Relaxed structures from a DFT study of Ga on W's site in WO3 (P21/c)

They can include metastable forms and reference structures, such as a clean host or a free molecule. Learned potentials proposed many of the starting structures, and made any amorphous part.

A periodic cell (GaO48W15, charge -3), relaxed in r2SCAN:
64
Lattice="0 -10.3897 0 10.5708 0 0.0118 5.0934 -5.1948 7.7434" pbc="T T T"
O 3.997 -6.819 0.026
O 9.236 -6.826 0.026
O 6.582 -3.596 0.011
O 3.961 -1.652 0.022
O 9.28 -1.65 0.03
O 2.428 -10.651 1.67
O 7.686 -10.578 1.675
O 5.027 -10.173 1.681
O 10.273 -10.22 1.69
W 6.545 -9.178 1.659
Ga 1.278 -9.119 1.676
O 2.413 -5.4 1.652
O 7.717 -5.357 1.748
O 10.32 -4.99 1.684
W 1.272 -3.979 1.658
O 5.033 -4.998 1.754
W 6.549 -3.898 1.774
O 2.812 -7.983 2.141
O 10.715 -7.571 2.143
W 3.805 -11.703 2.19
W 9.316 -11.674 2.196
O 8.053 -8 2.196
O 5.483 -7.586 2.202
W 3.934 -6.594 2.202
W 9.223 -6.586 2.204
O 2.781 -2.853 2.227
O 8.066 -2.733 2.182
O 5.41 -2.368 2.16
O 10.768 -2.425 2.217
O 6.511 -9.447 3.836
O 11.793 -4.275 3.849
O 3.84 -11.308 3.923
O 9.212 -11.323 3.935
O 11.806 -9.42 3.875
O 3.843 -6.19 3.927
O 9.196 -6.19 3.933
O 6.52 -4.162 3.906
O 4.838 -13.195 5.51
O 12.84 -12.772 5.536
O 7.595 -12.712 5.532
W 6.461 -9.006 5.54
O 4.894 -8.051 5.546
O 7.57 -7.584 5.532
W 11.744 -3.818 5.549
O 10.181 -13.241 5.559
W 11.735 -9.016 5.57
O 10.168 -8.05 5.577
O 12.85 -7.578 5.595
W 6.441 -14.134 5.701
O 5.357 -5.447 6.017
O 8.006 -5.016 6.023
W 9.127 -11.613 6.054
W 14.427 -11.61 6.058
O 5.378 -10.612 6.066
O 10.664 -10.628 6.066
O 7.985 -10.173 6.066
O 13.255 -10.197 6.076
W 9.143 -6.411 6.061
W 14.418 -6.42 6.063
O 10.676 -5.429 6.08
O 13.262 -4.99 6.074
O 6.405 -13.971 7.545
O 11.688 -13.948 7.684
O 6.41 -8.75 7.684

A periodic cell (GaO48W15, charge -1), relaxed in r2SCAN:
64
Lattice="0 -10.3897 0 10.5708 0 0.0118 5.0934 -5.1948 7.7434" pbc="T T T"
O 3.957 -1.643 0.027
O 9.241 -6.785 0.091
O 1.954 -8.162 0.634
O 10.191 -10.204 1.54
O 2.379 -5.433 1.637
W 6.609 -3.807 1.625
O 7.646 -10.632 1.658
O 4.995 -10.208 1.73
W 6.525 -9.218 1.656
O 7.623 -5.347 1.674
O 4.998 -4.965 1.656
W 1.256 -4.024 1.651
O 2.38 -10.689 1.78
O 2.826 -7.966 1.832
O 10.272 -4.998 1.754
Ga 11.698 -9.225 1.962
W 4.048 -6.462 2.124
O 8.066 -2.773 2.13
O 5.414 -2.42 2.115
W 3.775 -11.727 2.214
W 9.32 -11.67 2.155
O 7.992 -7.999 2.17
O 5.453 -7.607 2.205
W 9.161 -6.578 2.25
O 2.769 -2.892 2.18
O 10.749 -2.404 2.188
O 10.606 -7.601 2.376
O 6.516 -9.457 3.831
O 11.808 -4.261 3.842
O 6.461 -4.242 3.791
O 9.205 -11.316 3.882
O 11.8 -9.471 3.859
O 3.859 -6.206 3.872
O 3.873 -11.457 3.967
O 9 -6.114 3.962
O 10.22 -13.206 5.514
O 7.628 -12.828 5.52
W 6.444 -9.041 5.534
W 11.736 -8.977 5.548
O 4.906 -8.033 5.509
O 10.184 -7.997 5.525
O 12.885 -7.597 5.508
W 6.503 -3.842 5.472
W 11.747 -3.839 5.545
O 12.909 -12.834 5.594
O 7.568 -7.612 5.572
O 4.989 -13.258 5.781
W 9.17 -11.603 6.025
O 10.665 -10.587 6.033
O 7.963 -10.232 6.029
W 14.442 -6.43 6.046
O 10.596 -5.403 6.036
W 14.405 -11.615 6.114
O 5.358 -10.619 6.052
O 13.254 -10.209 6.072
W 9.097 -6.425 6.07
O 5.369 -5.399 6.088
O 13.234 -5.055 6.051
O 7.895 -5 6.169
O 11.685 -8.701 7.626
O 11.642 -14.004 7.679
O 9.177 -11.975 7.734
O 6.362 -8.807 7.676
O 14.349 -6.891 7.734

A periodic cell (GaO48W15, charge +1), relaxed in r2SCAN:
64
Lattice="0 -10.3897 0 10.5708 0 0.0118 5.0934 -5.1948 7.7434" pbc="T T T"
O 3.864 -6.78 0.016
O 4.104 -1.589 0.044
O 9.415 -6.839 0.076
O 3.063 -9.083 0.888
O 2.525 -10.289 1.454
O 10.3 -10.143 1.615
O 7.68 -5.397 1.558
W 1.115 -3.813 1.645
O 7.637 -10.558 1.672
W 6.453 -9.014 1.653
O 2.335 -5.328 1.675
O 5.008 -4.973 1.705
W 6.729 -3.887 1.677
O 5.072 -10.26 1.824
O 10.255 -4.991 1.781
O 2.763 -8.124 1.963
O 8.013 -7.965 2.049
O 2.627 -2.621 1.995
W 9.184 -11.457 2.141
O 5.338 -7.591 2.079
W 3.879 -6.305 2.083
O 10.586 -2.39 2.128
W 3.988 -11.765 2.208
W 9.236 -6.563 2.218
O 8.019 -2.755 2.17
Ga 11.685 -9.133 2.304
O 10.704 -7.566 2.347
O 5.371 -2.5 2.289
O 6.564 -4.399 3.729
O 6.522 -9.293 3.798
O 3.77 -6.186 3.839
O 11.81 -4.087 3.792
O 3.756 -11.443 3.926
O 9.127 -11.254 3.887
O 8.991 -6.199 3.923
O 11.799 -9.685 4.026
W 6.599 -4.001 5.418
O 10.148 -13.141 5.498
O 7.535 -12.846 5.545
W 6.376 -8.967 5.511
O 4.853 -7.962 5.499
O 12.857 -7.634 5.545
W 11.66 -3.772 5.51
O 10.205 -8.049 5.57
O 4.973 -13.285 5.65
O 12.873 -12.799 5.677
W 11.912 -9.157 5.723
O 7.556 -7.59 5.663
O 5.308 -10.6 5.929
O 10.581 -5.379 5.907
W 9.056 -11.564 6.049
O 7.858 -10.206 6.015
W 9.236 -6.603 6.042
O 13.161 -5.015 6.002
W 14.533 -11.81 6.083
W 14.354 -6.374 6.051
O 5.308 -5.357 6.068
O 7.905 -5.042 6.078
O 10.559 -10.581 6.177
O 13.256 -10.253 6.204
O 6.213 -8.796 7.65
O 11.537 -14.008 7.656
O 11.655 -8.673 7.702
O 14.279 -6.779 7.752

A periodic cell (GaO48W15, charge +3), relaxed in r2SCAN:
64
Lattice="0 -10.3897 0 10.5708 0 0.0118 5.0934 -5.1948 7.7434" pbc="T T T"
O 9.426 -6.844 0.013
O 3.953 -1.437 0.109
O 6.667 -3.325 0.179
Ga 0.875 -8.922 1.329
O 10.209 -10.191 1.417
W 6.468 -9.049 1.649
O 7.709 -5.464 1.593
O 5.06 -4.792 1.593
W 1.166 -3.854 1.645
O 7.596 -10.663 1.735
O 2.362 -5.541 1.667
O 5.017 -10.258 1.805
O 10.284 -5.031 1.798
O 8.042 -8.012 1.989
O 5.23 -7.662 1.966
W 4.034 -6.161 2.02
O 2.793 -2.791 1.958
O 10.725 -2.401 2.012
W 9.191 -11.503 2.079
O 2.428 -9.78 2.127
W 6.857 -3.993 2.123
W 9.282 -6.6 2.209
W 4.097 -1.467 2.168
O 8.206 -2.856 2.308
O 10.816 -7.572 2.359
O 5.529 -2.421 2.421
O 2.421 -9.525 3.469
O 9.353 -11.236 3.803
O 6.551 -9.292 3.755
O 3.97 -6.147 3.775
O 6.573 -4.387 3.845
O 11.876 -4.163 3.751
O 3.639 -11.45 3.854
O 11.797 -9.475 3.934
O 9.023 -6.307 3.909
O 7.657 -12.722 5.287
O 4.92 -13.148 5.394
O 10.264 -13.167 5.51
W 6.488 -9.256 5.509
O 4.977 -7.972 5.512
W 11.787 -4.078 5.503
O 12.881 -7.582 5.568
W 6.471 -13.997 5.709
O 12.843 -12.813 5.712
O 10.208 -7.993 5.689
O 7.563 -7.6 5.734
O 5.297 -10.614 5.795
O 10.592 -5.426 5.842
O 7.998 -10.219 5.875
O 13.272 -5.042 5.908
W 9.306 -11.688 5.957
W 4.024 -6.501 5.998
O 7.977 -4.942 5.987
W 14.228 -11.677 6.058
O 10.695 -10.526 6.104
W 8.926 -6.446 6.071
O 5.365 -5.305 6.101
O 13.227 -10.166 6.181
W 11.74 -8.811 6.185
O 6.601 -13.656 7.484
O 6.321 -8.958 7.638
O 11.603 -14.139 7.651
O 9.031 -11.977 7.678
O 14.326 -6.856 7.711

A periodic cell (GaO48W15, charge -2, atomic moments summing to 1 μB), relaxed in r2SCAN:
64
Lattice="0 -10.3897 0 10.5708 0 0.0118 5.0934 -5.1948 7.7434" pbc="T T T"
O 3.975 -1.643 0.044
O 9.245 -6.788 0.109
O 1.94 -8.134 0.648
O 10.188 -10.187 1.539
O 7.643 -10.629 1.643
O 2.376 -5.434 1.619
O 4.993 -4.95 1.643
W 6.605 -3.794 1.638
O 4.99 -10.195 1.734
W 6.529 -9.207 1.66
O 7.621 -5.339 1.668
W 1.26 -4.014 1.654
O 2.37 -10.679 1.761
O 2.83 -7.969 1.837
O 10.269 -4.987 1.758
Ga 11.692 -9.207 1.968
W 9.319 -11.66 2.149
W 4.045 -6.45 2.116
O 8.067 -2.764 2.146
O 5.413 -2.409 2.139
W 3.773 -11.707 2.205
O 7.99 -7.991 2.163
O 5.451 -7.596 2.209
W 9.158 -6.56 2.249
O 2.771 -2.885 2.163
O 10.751 -2.392 2.197
O 10.6 -7.59 2.394
O 6.525 -9.466 3.812
O 11.811 -9.472 3.85
O 6.459 -4.263 3.786
O 11.821 -4.272 3.824
O 9.194 -11.296 3.871
O 3.843 -6.192 3.855
O 3.843 -11.443 3.954
O 8.98 -6.101 3.954
O 10.287 -13.146 5.498
O 7.659 -12.852 5.522
W 6.444 -9.121 5.533
O 4.968 -7.977 5.499
O 10.242 -7.952 5.535
O 12.92 -7.616 5.522
W 6.501 -3.904 5.48
W 11.741 -3.927 5.544
O 12.94 -12.853 5.615
W 11.749 -9.046 5.559
O 7.598 -7.631 5.59
O 5.043 -13.206 5.8
W 9.147 -11.668 6.016
O 5.311 -10.581 6.018
O 10.622 -10.541 6.029
O 7.948 -10.242 6.027
W 14.42 -6.491 6.045
O 10.57 -5.368 6.007
W 14.363 -11.688 6.118
O 13.235 -10.219 6.091
W 9.064 -6.498 6.068
O 5.347 -5.372 6.069
O 13.236 -5.054 6.054
O 7.893 -5.005 6.178
O 11.69 -8.675 7.648
O 11.636 -13.996 7.686
O 9.183 -11.989 7.736
O 6.354 -8.802 7.682
O 14.361 -6.899 7.75

A periodic cell (GaO48W15, atomic moments summing to 0.8 μB), relaxed in r2SCAN:
64
Lattice="0 -10.3897 0 10.5708 0 0.0118 5.0934 -5.1948 7.7434" pbc="T T T"
O 9.184 -1.635 0.049
O 3.829 -6.901 0.057
O 9.268 -6.807 0.093
O 3.931 -1.617 0.061
O 10.855 -9.554 0.656
O 4.966 -5.032 1.519
W 6.431 -4.005 1.645
O 8.033 -10.434 1.716
O 5.239 -10.281 1.706
W 6.592 -9.079 1.694
O 2.388 -5.377 1.744
O 7.686 -5.338 1.72
O 10.31 -4.92 1.718
W 1.276 -3.899 1.672
O 2.545 -10.539 1.812
O 10.776 -2.213 2.027
O 5.459 -7.597 2.099
O 5.453 -2.457 2.148
W 9.088 -11.878 2.241
W 3.869 -11.693 2.228
Ga 11.953 -9.068 2.204
W 3.882 -6.559 2.209
O 2.772 -2.8 2.236
O 8.052 -7.905 2.254
O 10.731 -7.547 2.309
W 9.268 -6.521 2.259
O 8.037 -2.871 2.349
O 2.824 -7.964 2.379
O 6.52 -9.431 3.825
O 6.377 -4.315 3.785
O 11.705 -4.163 3.829
O 9.222 -11.415 3.94
O 11.622 -9.608 3.945
O 3.973 -6.117 3.905
O 3.933 -11.383 3.959
O 9.164 -6.094 3.97
O 7.55 -12.855 5.509
W 6.477 -9.031 5.537
O 12.872 -7.662 5.472
O 7.586 -7.609 5.541
W 6.407 -3.855 5.474
O 4.873 -13.252 5.607
O 10.185 -13.228 5.645
O 12.878 -12.815 5.558
W 11.702 -9.02 5.633
O 4.894 -8.053 5.578
O 10.177 -8.01 5.611
W 11.751 -3.828 5.554
O 7.915 -10.266 6.017
O 5.333 -5.453 6.045
O 13.204 -5.082 5.977
W 9.116 -11.664 6.108
W 14.417 -11.619 6.12
O 5.34 -10.604 6.083
O 13.204 -10.255 6.087
W 14.42 -6.466 6.074
W 9.106 -6.396 6.102
O 10.609 -5.388 6.112
O 7.892 -5.024 6.072
O 10.573 -10.612 6.21
O 6.333 -14.051 7.723
O 11.782 -13.985 7.71
O 6.462 -8.788 7.688
O 11.73 -8.725 7.684

A periodic cell (GaO48W15, charge +2, atomic moments summing to 0.9 μB), relaxed in r2SCAN:
64
Lattice="0 -10.3897 0 10.5708 0 0.0118 5.0934 -5.1948 7.7434" pbc="T T T"
O 3.843 -6.79 0.019
O 9.449 -6.851 0.08
O 4.118 -1.594 0.063
O 3.132 -9.104 1.142
O 2.418 -10.233 1.434
O 10.221 -10.148 1.516
O 7.675 -5.426 1.507
W 1.143 -3.787 1.647
O 7.584 -10.593 1.684
W 6.479 -8.999 1.662
O 2.325 -5.368 1.665
O 5.008 -4.886 1.666
W 6.775 -3.898 1.673
O 5.038 -10.261 1.812
O 10.255 -4.974 1.807
O 2.616 -8.125 1.912
O 7.99 -7.952 2.045
O 2.703 -2.682 1.97
W 9.149 -11.485 2.119
O 5.255 -7.614 2.061
W 3.923 -6.224 2.063
O 10.635 -2.356 2.094
W 4.073 -11.821 2.206
W 9.24 -6.511 2.224
O 8.096 -2.812 2.192
Ga 11.484 -9.176 2.367
O 10.682 -7.549 2.387
O 5.476 -2.482 2.369
O 6.597 -4.45 3.709
O 6.509 -9.284 3.785
O 3.815 -6.135 3.819
O 11.823 -4.072 3.784
O 3.757 -11.459 3.9
O 9.151 -11.241 3.855
O 8.963 -6.177 3.924
O 11.8 -9.728 4.04
W 6.608 -4.012 5.392
O 10.168 -13.116 5.494
O 7.557 -12.865 5.516
W 6.371 -8.967 5.503
O 4.86 -7.951 5.492
O 12.87 -7.648 5.507
W 11.663 -3.769 5.503
O 4.995 -13.283 5.631
O 10.218 -8.029 5.577
O 12.891 -12.809 5.693
W 11.929 -9.16 5.733
O 7.565 -7.598 5.671
O 5.298 -10.593 5.915
O 10.558 -5.357 5.904
O 7.849 -10.222 5.992
W 14.353 -6.37 6.043
O 13.143 -5.029 5.996
W 14.547 -11.825 6.088
W 9.059 -11.561 6.053
W 9.234 -6.602 6.053
O 5.295 -5.345 6.07
O 7.886 -5.039 6.128
O 10.544 -10.557 6.208
O 13.257 -10.258 6.213
O 11.543 -14.009 7.668
O 6.219 -8.808 7.651
O 11.7 -8.637 7.713
O 14.25 -6.801 7.737

A periodic cell (GaO48W15, atomic moments summing to 0.8 μB), relaxed in r2SCAN:
64
Lattice="0 -10.3897 0 10.5708 0 0.0118 5.0934 -5.1948 7.7434" pbc="T T T"
O 3.953 -1.624 0.023
O 9.264 -6.782 0.08
O 2.048 -8.189 0.804
O 10.171 -10.195 1.455
W 6.533 -9.221 1.645
O 2.377 -5.489 1.64
O 7.659 -5.317 1.648
O 5.043 -4.912 1.595
W 1.279 -4.014 1.647
W 6.681 -3.75 1.617
O 7.65 -10.632 1.662
O 4.986 -10.217 1.733
O 2.359 -10.693 1.781
O 10.303 -5.01 1.762
O 2.786 -8.023 1.929
Ga 11.624 -9.314 2.087
O 7.944 -7.962 2.135
W 4.101 -6.338 2.102
O 2.797 -2.909 2.14
O 5.444 -2.412 2.098
W 3.787 -11.713 2.197
W 9.347 -11.657 2.152
O 5.373 -7.616 2.153
W 9.168 -6.57 2.223
O 8.112 -2.752 2.175
O 10.773 -2.396 2.156
O 10.595 -7.644 2.326
O 6.46 -4.24 3.736
O 6.507 -9.435 3.803
O 3.906 -6.109 3.845
O 11.82 -4.244 3.829
O 3.86 -11.471 3.945
O 9.263 -11.286 3.874
O 11.752 -9.552 3.913
O 9.008 -6.136 3.937
O 12.903 -7.601 5.436
W 6.483 -3.844 5.421
O 10.23 -13.178 5.504
O 7.621 -12.843 5.522
W 6.441 -9.042 5.511
O 4.912 -8.02 5.493
O 10.197 -7.983 5.542
W 11.745 -3.84 5.536
O 12.916 -12.84 5.599
W 11.738 -8.96 5.584
O 7.572 -7.615 5.568
O 4.985 -13.254 5.741
W 9.178 -11.601 6.034
O 5.351 -10.614 6.012
O 7.952 -10.247 5.989
W 14.443 -6.428 6.038
O 10.569 -5.385 6.011
O 13.217 -5.067 6.044
W 14.398 -11.615 6.103
O 10.645 -10.557 6.124
O 13.252 -10.213 6.08
W 9.073 -6.412 6.064
O 5.364 -5.388 6.073
O 7.868 -4.992 6.162
O 11.761 -8.622 7.622
O 11.627 -14.027 7.668
O 9.126 -11.988 7.745
O 6.374 -8.837 7.669
O 14.336 -6.901 7.72

A periodic cell (GaO120W39, charge -3), relaxed in r2SCAN:
160
Lattice="5.0934 -10.3897 7.7434 -10.3788 -5.1948 -7.7494 5.4774 -10.3897 -7.7316" pbc="T T T"
Ga -3.617 -14.271 -13.811
O -1.044 -16.558 -11.558
O -3.687 -14.594 -11.577
O -6.292 -11.388 -11.559
O 0 -18.405 -9.91
O -2.603 -17.975 -9.935
W -3.747 -14.201 -9.89
W 1.529 -14.188 -9.94
O -5.294 -13.213 -9.858
O -0.012 -13.215 -9.903
O -2.608 -12.773 -9.863
W -1.067 -21.981 -9.418
O -2.229 -20.568 -9.42
W -1.064 -16.788 -9.414
O -4.814 -15.811 -9.389
O 0.475 -15.815 -9.445
O -2.207 -15.378 -9.39
W -6.347 -11.604 -9.405
W -1.079 -11.594 -9.403
O -4.814 -10.611 -9.426
O -7.502 -10.191 -9.438
O -2.206 -10.176 -9.448
O 1.517 -19.157 -7.787
O 1.497 -13.979 -7.801
O -3.767 -8.767 -7.807
O -1.124 -22.398 -7.712
O -1.109 -17.2 -7.704
O -3.779 -13.987 -7.658
O -6.423 -11.999 -7.692
O -1.149 -11.971 -7.689
O 4.165 -11.996 -7.692
O -6.429 -6.81 -7.708
O -0.075 -20.57 -6.063
W 1.448 -19.569 -6.075
O 5.192 -15.374 -6.051
W 1.53 -14.247 -6.059
O -5.36 -10.188 -6.081
O -0.07 -10.153 -6.055
W 1.451 -9.174 -6.081
W -3.915 -9.07 -6.075
O -5.339 -5.003 -6.058
O 2.606 -20.978 -6.043
O -2.682 -15.793 -5.984
O 2.583 -15.781 -6.03
O -0.071 -15.381 -6.006
O 2.584 -10.589 -6.037
O -2.672 -10.53 -5.993
O 5.19 -10.179 -6.012
O -7.969 -5.429 -6.027
W -3.843 -14.402 -5.926
O 3.009 -23.59 -5.574
O 0.378 -23.148 -5.582
O -2.305 -18.347 -5.588
O 0.389 -17.992 -5.566
O 2.941 -13.161 -5.612
O 0.309 -12.772 -5.612
W 4.245 -11.616 -5.552
O 2.975 -7.989 -5.564
O -2.301 -7.944 -5.565
O -4.93 -7.585 -5.621
O 0.385 -7.563 -5.571
W -6.615 -6.489 -5.566
W -1.119 -22.197 -5.533
O 2.974 -18.388 -5.546
W -1.09 -16.904 -5.537
W 4.09 -16.948 -5.534
O -2.335 -13.148 -5.491
O -4.949 -12.76 -5.51
O 5.639 -12.8 -5.545
W -6.454 -11.768 -5.533
W -1.233 -11.718 -5.529
O -7.602 -8.036 -5.549
W -1.136 -6.552 -5.535
O 1.401 -19.81 -3.911
O -3.884 -14.577 -3.86
O 1.405 -14.583 -3.908
O 6.682 -14.619 -3.902
O -3.895 -9.392 -3.919
O 1.405 -9.394 -3.913
O -3.892 -4.202 -3.923
O 4.066 -21.782 -3.816
O -1.162 -16.594 -3.807
O 4.065 -16.561 -3.816
O 4.087 -11.36 -3.805
O -6.543 -11.299 -3.835
O -1.167 -11.318 -3.811
O -1.192 -6.161 -3.815
O -5.514 -13.156 -2.252
W 1.344 -19.388 -2.201
W 6.633 -19.392 -2.196
O -0.187 -18.418 -2.172
O 5.091 -18.405 -2.163
O -2.791 -17.978 -2.185
O 2.493 -17.977 -2.187
O 7.765 -17.97 -2.177
W 1.341 -14.192 -2.197
W 6.636 -14.195 -2.196
O -0.186 -13.201 -2.171
O 5.095 -13.209 -2.165
O 2.494 -12.786 -2.169
O -2.766 -12.715 -2.241
W -3.939 -8.991 -2.211
W 1.345 -8.998 -2.201
O -0.191 -8.009 -2.176
O -2.796 -7.579 -2.199
O 2.494 -7.586 -2.175
W 1.355 -3.8 -2.201
O -0.194 -2.831 -2.181
O -2.806 -2.403 -2.18
W -3.947 -14.102 -2.046
O 5.56 -21 -1.692
O 8.156 -20.581 -1.7
W -1.255 -16.775 -1.674
W 4.028 -16.792 -1.665
O -5.026 -15.818 -1.736
O 0.302 -15.811 -1.68
O 5.56 -15.804 -1.688
O -2.363 -15.38 -1.743
O 2.886 -15.383 -1.693
W -1.261 -11.579 -1.683
W 4.027 -11.597 -1.666
O -5.011 -10.594 -1.696
O 0.294 -10.597 -1.683
O -2.394 -10.159 -1.695
O 2.884 -10.184 -1.701
W -1.258 -6.394 -1.674
O 0.278 -5.413 -1.679
O -2.407 -4.993 -1.706
O -3.964 -13.97 -0.208
O 6.608 -19.162 -0.054
O 1.315 -13.969 -0.055
O 6.607 -13.95 -0.05
O 1.317 -8.761 -0.053
O 1.305 -3.564 -0.053
O 3.975 -17.187 0.048
O -1.321 -11.99 0.027
O 3.947 -11.999 0.047
O -1.341 -6.81 0.034
O 7.72 -15.766 1.682
O 2.441 -15.749 1.697
O 5.053 -15.356 1.711
W 1.249 -14.369 1.662
W 6.608 -14.348 1.668
O 2.397 -10.564 1.702
O -0.278 -10.167 1.678
O 4.982 -10.179 1.745
W 1.231 -9.17 1.662
O 2.386 -5.394 1.663
W 1.251 -3.983 1.658
O 2.768 -13.175 2.175
O 0.196 -12.763 2.15
O 5.449 -12.769 2.183
W -1.377 -11.81 2.198
W 3.929 -11.777 2.211
O 2.76 -7.965 2.199
O 0.153 -7.565 2.153
O 6.518 -14.598 3.834
O 1.197 -9.395 3.821
O 3.844 -11.394 3.926
W 3.849 -11.592 6.067

A periodic cell (GaO120W39, charge -1), relaxed in r2SCAN:
160
Lattice="5.0934 -10.3897 7.7434 -10.3788 -5.1948 -7.7494 5.4774 -10.3897 -7.7316" pbc="T T T"
Ga -3.827 -14.456 -13.478
O -3.647 -14.679 -11.598
O -1.048 -16.531 -11.533
O -6.405 -11.302 -11.529
O -5.27 -13.175 -9.956
O 0.01 -18.376 -9.917
O -2.579 -17.98 -9.912
W -3.755 -14.176 -9.912
W 1.546 -14.175 -9.94
O 0.009 -13.188 -9.914
O -2.593 -12.785 -9.917
O -2.221 -10.177 -9.466
W -1.051 -21.983 -9.354
O -2.212 -20.594 -9.396
W -1.06 -16.763 -9.393
O -4.826 -15.775 -9.393
O 0.471 -15.778 -9.423
O -2.221 -15.373 -9.369
W -6.357 -11.564 -9.405
W -1.069 -11.586 -9.425
O -4.824 -10.576 -9.439
O -7.514 -10.168 -9.376
O 1.471 -19.133 -7.775
O -3.807 -13.9 -7.819
O 1.501 -13.926 -7.801
O -3.781 -8.736 -7.8
O -1.094 -17.192 -7.687
O 4.13 -12.061 -7.711
O -6.377 -11.999 -7.701
O -1.144 -11.954 -7.711
O -6.42 -6.805 -7.69
O -1.087 -22.374 -7.642
O 5.049 -10.207 -6.165
O 2.631 -20.911 -6.062
W 1.442 -19.557 -6.067
O -2.691 -15.744 -6.102
W -3.84 -14.356 -6.121
W 1.479 -14.262 -6.073
W 1.442 -9.174 -6.076
W -3.859 -9.008 -6.063
O -0.073 -20.576 -6.01
O 2.597 -15.725 -6.04
O 5.209 -15.357 -6.027
O -0.077 -15.346 -6.026
O 2.531 -10.599 -6.045
O -2.704 -10.531 -6.018
O -5.361 -10.164 -6.033
O -0.118 -10.13 -6.013
O -8.027 -5.493 -5.985
O -5.363 -4.977 -6.045
O 3.038 -23.481 -5.846
O -2.322 -18.309 -5.57
O -2.359 -13.157 -5.578
O 2.927 -13.133 -5.57
O 0.298 -12.744 -5.604
O 2.925 -7.957 -5.574
O -2.305 -7.936 -5.573
O -4.934 -7.576 -5.604
O 0.358 -7.545 -5.559
W -1.147 -22.177 -5.48
O 2.942 -18.332 -5.544
O 0.355 -17.955 -5.521
W -1.117 -16.897 -5.528
W 4.097 -16.929 -5.52
O -4.93 -12.771 -5.546
O 5.65 -12.783 -5.525
W -6.38 -11.681 -5.529
W -1.245 -11.701 -5.545
W 4.186 -11.692 -5.535
O -7.572 -8.052 -5.514
W -6.621 -6.481 -5.532
W -1.125 -6.511 -5.527
O 0.29 -23.192 -5.344
O -3.893 -14.637 -3.961
O 1.404 -19.777 -3.91
O 1.395 -14.573 -3.903
O 6.701 -14.616 -3.881
O -3.876 -9.375 -3.908
O 1.421 -9.364 -3.919
O -3.883 -4.208 -3.915
O 4.031 -21.812 -3.842
O -1.242 -16.507 -3.811
O 4.062 -16.535 -3.804
O -6.477 -11.376 -3.801
O -1.262 -11.367 -3.814
O 4.096 -11.323 -3.81
O -1.212 -6.144 -3.808
W -3.904 -14.243 -2.274
W 1.355 -19.371 -2.202
W 6.637 -19.37 -2.185
O -0.184 -18.364 -2.176
O 5.115 -18.369 -2.177
O -2.78 -17.969 -2.172
O 2.506 -17.971 -2.179
W 1.347 -14.172 -2.198
W 6.641 -14.176 -2.18
O -0.183 -13.184 -2.175
O 5.114 -13.179 -2.176
O 2.506 -12.775 -2.18
W -3.947 -8.978 -2.202
W 1.353 -8.975 -2.21
O -0.174 -7.979 -2.171
O -2.776 -7.584 -2.165
O 2.509 -7.576 -2.158
W 1.352 -3.788 -2.19
O -0.168 -2.778 -2.188
O -2.775 -2.386 -2.213
O 7.826 -17.991 -2.134
O -5.4 -13.217 -2.053
O -2.777 -12.828 -2.138
O 0.28 -10.578 -1.755
O 5.553 -20.979 -1.728
O 8.151 -20.586 -1.663
W 4.031 -16.766 -1.656
O 0.25 -15.77 -1.673
O 5.557 -15.777 -1.666
O 2.863 -15.378 -1.682
W -1.248 -11.57 -1.688
W 4.026 -11.581 -1.658
O -5.008 -10.587 -1.687
O -2.422 -10.191 -1.685
O 2.871 -10.18 -1.686
W -1.261 -6.383 -1.658
O 0.269 -5.381 -1.68
O -2.412 -4.979 -1.687
W -1.254 -16.791 -1.648
O -5.003 -15.747 -1.602
O -2.452 -15.376 -1.627
O 6.567 -19.164 -0.051
O 1.309 -13.945 -0.038
O 6.597 -13.927 -0.042
O 3.958 -11.996 0.049
O -1.201 -11.903 0.033
O 1.321 -8.743 -0.049
O 1.312 -3.552 -0.025
O 3.974 -17.172 0.053
O -1.324 -6.785 0.05
O -3.236 -13.426 0.745
O 2.42 -15.744 1.698
O 7.693 -15.731 1.684
O 5.024 -15.321 1.726
W 1.238 -14.364 1.672
W 6.59 -14.323 1.675
O 2.405 -10.55 1.691
O -0.259 -10.102 1.726
O 5.002 -10.146 1.665
W 1.351 -9.072 1.676
O 2.404 -5.404 1.693
W 1.27 -3.976 1.683
O 2.791 -13.156 2.206
O 0.228 -12.742 2.197
O 5.461 -12.731 2.196
W 3.932 -11.759 2.221
W -1.235 -11.64 2.152
O 2.788 -7.948 2.16
O 0.149 -7.551 2.172
O 6.524 -14.582 3.847
O 1.244 -9.363 3.831
O 3.9 -11.318 3.931
W 3.838 -11.585 6.085
